Relaxed structures: NbZr2O6

Biaxial strain was applied to NbZr2O6 in the (110) plane. Positive strain is tensile. Indices refer to the conventional cell of the ordered crystal (I4/mmm). On the cubic axes of the simpler crystal in which Zr and Nb aren't told apart, (110) is of the type {100}. The atoms and the rest of the lattice relaxed, so that the only stress is the imposed one.

NbZr2O6 (I4/mmm), +1.2% biaxial strain in the (110) plane, relaxed in PBEsol (Quantum ESPRESSO):
{"group": "Fmmm", "cell": {"a": 5.009, "b": 5.1, "c": 15.178}, "sites": [["Nb", "4a", 0, 0, 0], ["O", "8f", 0.25, 0.25, 0.25], ["O", "16j", 0.25, 0.25, 0.0808], ["Zr", "8i", 0, 0, 0.3343]]}

NbZr2O6 (I4/mmm), +2.4% biaxial strain in the (110) plane, relaxed in PBEsol (Quantum ESPRESSO):
{"group": "Fmmm", "cell": {"a": 4.981, "b": 5.16, "c": 15.358}, "sites": [["Nb", "4a", 0, 0, 0], ["O", "8f", 0.25, 0.25, 0.25], ["O", "16j", 0.25, 0.25, 0.0809], ["Zr", "8i", 0, 0, 0.3343]]}

NbZr2O6 (I4/mmm), +3.6% biaxial strain in the (110) plane, relaxed in PBEsol (Quantum ESPRESSO):
{"group": "Fmmm", "cell": {"a": 4.956, "b": 5.221, "c": 15.538}, "sites": [["Nb", "4a", 0, 0, 0], ["O", "8f", 0.25, 0.25, 0.25], ["O", "16j", 0.25, 0.25, 0.0809], ["Zr", "8i", 0, 0, 0.3342]]}

NbZr2O6 (I4/mmm), +3.6% biaxial strain in the (110) plane, other dimensions held, relaxed in PBEsol (Quantum ESPRESSO):
{"group": "Fmmm", "cell": {"a": 5.04, "b": 5.221, "c": 15.538}, "sites": [["Nb", "4a", 0, 0, 0], ["O", "8f", 0.25, 0.25, 0.25], ["O", "16j", 0.25, 0.25, 0.0809], ["Zr", "8i", 0, 0, 0.3343]]}
